Computed properties of Hf4AuGeN2 (P-6m2)

The starting structure is a calculated one from the Open Quantum Materials Database.

r2SCAN: meta-GGA DFT (our DFT code), gave the structure
PBEsol: plane-wave DFT (our DFT code), relaxed for itself
MACE-MPA-0: machine-learned potential, relaxed for itself

Computing times, on virtual CPUs of a shared AMD EPYC server
Method | k-points | One run
r2SCAN (our DFT code) | 13×13×3 | 98 s on 1 CPU
PBEsol (our DFT code) | 13×13×3 | 54 s on 1 CPU
OFR2 (VASP) | 13×13×3 | not given
LAK (VASP) | 13×13×3 | not given
HSE06 (our DFT code) | 11×11×3 | 49 s on 8 CPUs
MACE-MPA-0 | n/a | under 1 s on 1 CPU
One run is the wall time to compute the 8-atom cell from scratch, at fixed geometry with those k-points, plus any analysis of its bands, orbitals and charges, which differs between methods.

The resistivity is only the part that phonons cause in a perfect, ordered crystal, by the Boltzmann equation with harmonic phonons and no thermal expansion. In tests, half of 74 compounds measured 1.1 to 2 times r2SCAN's value, or 1.2 to 2.1 times PBEsol's, in part from their defects. A quarter measured more, carbides often several times as much, and a few about a third less than was computed. Spin-orbit coupling is left out, and can matter with Au or Hf: in tests with Ta, W, Re, Ir and Pt, leaving it out put the resistivity 4 to 36% low. The mean over directions is the inverse of the mean conductivity, and is near a polycrystal's value.

The crystal is hexagonal (P-6m2). Its primitive cell in POSCAR format:
Hf4AuGeN2
1.0
3.2416 0 0
-1.6208 2.8073 0
0 0 13.6268
N Ge Hf Au
2 1 4 1
Direct
0.6667 0.3333 0.2519
0.6667 0.3333 0.7481
0.3333 0.6667 0.5
0 0 0.3459
0 0 0.6541
0.3333 0.6667 0.1622
0.3333 0.6667 0.8378
0 0 0

At 0 K, r2SCAN finds no imaginary vibration in a supercell of 400 atoms.

Method | Formation energy (eV/atom) | Volume per atom (Å³) | Resistivity from phonons at 300 K (mean over directions), in μΩ cm | Bulk modulus (GPa)
r2SCAN | −1.192 | 15.50 | 42.5 | n/a
PBEsol | −1.213 | 15.21 | 31.3 | 188
MACE-MPA-0 | −1.130 | 15.58 | n/a | 150

It has no band gap in r2SCAN, and the states at the Fermi level are mainly Hf d. It has none in HSE06 either.